Monoclinic La6SbAs5 from first principles

La6SbAs5 was modelled from La6SbBi5 (C2/m) by replacing Bi by As.

Method
Structure relaxed by PBEsol in the program VASP. Also run on that structure: r2SCAN (VASP). Relaxed separately: the machine-learned potential PET-OMAD-S.

Computing times, on virtual CPUs of a shared Intel Xeon server
Method | k-points | One run
PBEsol (VASP) | 5×5×5 | 4.8 min on 8 CPUs
r2SCAN (VASP) | 5×5×5 | 9.3 min on 6 CPUs
PET-OMAD-S | n/a | under 1 s on 1 CPU
One run is the wall time to compute the 12-atom cell from scratch, at fixed geometry with those k-points, plus any analysis of its bands, orbitals and charges, which differs between methods.

The density of states is a broadened average over interpolated bands, and can be 20% or more from the value at the Fermi level itself.

Structure
The crystal is monoclinic (C2/m). Its primitive cell in POSCAR format:
La6SbAs5
1.0
3.7786 -6.5402 -0.0006
3.7786 6.5402 -0.0006
-2.5168 0 7.1197
Sb La As
1 6 5
Direct
0.5 0.5 0.5
0.2423 0.2423 0.7548
0.7577 0.7577 0.2452
0.9278 0.585 0.7547
0.0722 0.415 0.2453
0.415 0.0722 0.2453
0.585 0.9278 0.7547
0 0 0
0.6643 0.3357 0
0.3357 0.6643 0
0.8332 0.1668 0.5
0.1668 0.8332 0.5

Properties
Property | Method and value
Formation energy (eV/atom) | PBEsol gives −1.480, PET-OMAD-S gives −1.329
Volume per atom (Å³) | PBEsol gives 29.32, PET-OMAD-S gives 29.83
Bulk modulus (GPa) | PET-OMAD-S gives 62
Density of states within 0.4 eV of E_F (states/eV per atom) | PBEsol gives 0.21, r2SCAN gives 0.12

It has no band gap in PBEsol, and the states at the Fermi level are mainly As p and La d.

Stability
At 0 K, PET-OMAD-S finds no imaginary vibration at the zone centre.